BeCu2 (Fd-3m)

This crystal was modelled from MgCu2 (Fd-3m) by replacing Mg by Be.

How was it computed?
The geometry is from PBEsol (420 eV cutoff) under symmetry constraints. Values from the machine-learned potential PET-MAD-S 1.6 follow a separate relaxation.

Computing times, on virtual CPUs of a shared Intel Xeon (Granite Rapids) server
Method | k-points | One run
PBEsol | 10×10×10 | 19 s on 1 CPU
r2SCAN | 10×10×10 | 19 s on 1 CPU
PET-MAD-S 1.6 | n/a | under 1 s on 1 CPU
One run is the wall time to compute the 6-atom cell from scratch, at fixed geometry with those k-points, plus any analysis of its bands, orbitals and charges, which differs between methods.

A machine-learned potential finds that this structure, once disturbed, distorts and gains at least 360 meV per atom. The plasma energy is the unscreened one, from the bands' slopes on the Fermi surface, which was sampled on a fine grid of its own, and not on the k-mesh. It is not the plasmon's energy, which is shifted by transitions between bands. Among metals that have been measured, Drude fits to optical data mostly come within 10% of such values for simple and noble metals. They are up to about 40% lower for transition metals and their compounds, and lower still for strongly correlated ones. The product ρλ of resistivity and mean free path follows from the Fermi surface alone, which was sampled on a fine grid of its own, and not on the k-mesh. It assumes one mean free path λ for all electrons, and gives neither ρ nor λ by itself. The smaller it is, the less resistivity a thin film's or wire's surfaces add. As a guide to real films it is rough: among metals that have been measured, fits to resistivity against thickness match it for some, and are larger for most, at times tenfold.

Where are the atoms?
The crystal is cubic, Fd-3m (No. 227, origin choice 1), with a = 6.547 Å. Its sites are Be 8a (0, 0, 0); Cu 16d (0.125, 0.125, 0.625).

What does the calculation predict?
Method | Formation energy (eV/atom) | Volume per atom (Å³) | Drude plasma energy (mean over directions), in eV | Resistivity times mean free path, ρλ (mean over directions), in 10⁻¹⁶ Ω m²
PBEsol | 0.344 | 11.69 | 8.07 | 6.44
PET-MAD-S 1.6 | 0.355 | 11.75 | n/a | n/a

It has no band gap in PBEsol.

What is known of its stability?
At 0 K, PBEsol finds it unstable, with imaginary vibration at the zone centre (down to 135i cm⁻¹). In PBEsol it is unstable against its elements.